In5GaAl2Sb8 (Cm)

The starting structure is that of InSb (Pmmn), with 1/4 of the In replaced by Al and 1/8 of the In replaced by Ga in one ordered arrangement.

We optimised the atoms and lattice with plane-wave PBEsol in VASP, keeping the symmetry. For comparison we relaxed it with the machine-learned potential PET-OMat-S.

Computing times, on virtual CPUs of a shared Intel Xeon server
Method | k-points | One run
PBEsol (VASP) | 4×4×5 | 3.1 min on 4 CPUs
TPSS (VASP) | 4×4×5 | 7.4 min on 6 CPUs
PET-OMat-S | n/a | under 1 s on 1 CPU
One run is the wall time to compute the 16-atom cell from scratch, at fixed geometry with those k-points, plus any analysis of its bands, orbitals and charges, which differs between methods.

The density of states is a broadened average over interpolated bands, and can be 20% or more from the value at the Fermi level itself.

Property | PBEsol | PET-OMat-S
Formation energy (eV/atom) | 0.009 | 0.023
Volume per atom (Å³) | 25.21 | 26.76
Bulk modulus (GPa) | n/a | 50
Density of states within 0.4 eV of E_F (states/eV per atom) | 0.38 | n/a

It has no band gap in PBEsol.

At 0 K, PET-OMat-S finds no imaginary vibration in a supercell of 32 atoms.

The crystal is monoclinic (Cm). Its primitive cell in extended XYZ format, in Å:
16
Lattice="-8.353 -0.0015 0.0004 -1.495 8.2181 0.0004 2.4273 -2.0252 -5.8761" pbc="T T T"
Al -3.098 2.585 -5.816
Al -3.042 2.538 -0.012
Ga -0.602 0.502 -0.064
In -2.644 5.699 -2.928
In -6.081 1.58 -2.928
In -3.628 -0.488 -2.935
In -8.005 6.679 0.001
In -0.17 3.657 -2.935
Sb -8.022 6.693 -3.042
Sb -2.506 5.729 -5.871
Sb -3.099 2.586 -2.918
Sb -6.086 1.439 -5.871
Sb -0.627 0.523 -3.018
Sb -3.454 -0.322 -5.87
Sb -5.572 4.649 -2.8
Sb -0.301 3.456 -5.87